Relaxed structures: In5AlN6

In In5AlN6, every In atom was replaced by Ga or Y. Each began in the structure of In5AlN6, and the atoms and the lattice relaxed within its symmetry.

Y5AlN6 (P-6m2), unstable to distortion according to a learned potential, relaxed in PBEsol (VASP):
{"group": "P-6m2", "cell": {"a": 3.933, "c": 14.175}, "sites": [["Al", "1e", "2/3", "1/3", 0], ["N", "1c", "1/3", "2/3", 0], ["N", "1f", "2/3", "1/3", 0.5], ["N", "2h", "1/3", "2/3", 0.3293], ["N", "2i", "2/3", "1/3", 0.148], ["Y", "1d", "1/3", "2/3", 0.5], ["Y", "2h", "1/3", "2/3", 0.1537], ["Y", "2i", "2/3", "1/3", 0.3272]]}

Ga5AlN6 (P3m1), held on the lattice of In5AlN6, relaxed in PBEsol (VASP):
{"group": "P3m1", "cell": {"a": 3.464, "c": 16.911}, "sites": [["Al", "1a", 0, 0, 0.3326], ["Ga", "1a", 0, 0, 0.0013], ["Ga", "1a", 0, 0, 0.665], ["Ga", "1c", "2/3", "1/3", 0.1692], ["Ga", "1c", "2/3", "1/3", 0.4969], ["Ga", "1c", "2/3", "1/3", 0.8332], ["N", "1a", 0, 0, 0.2112], ["N", "1a", 0, 0, 0.538], ["N", "1a", 0, 0, 0.8743], ["N", "1c", "2/3", "1/3", 0.0424], ["N", "1c", "2/3", "1/3", 0.3697], ["N", "1c", "2/3", "1/3", 0.7061]]}
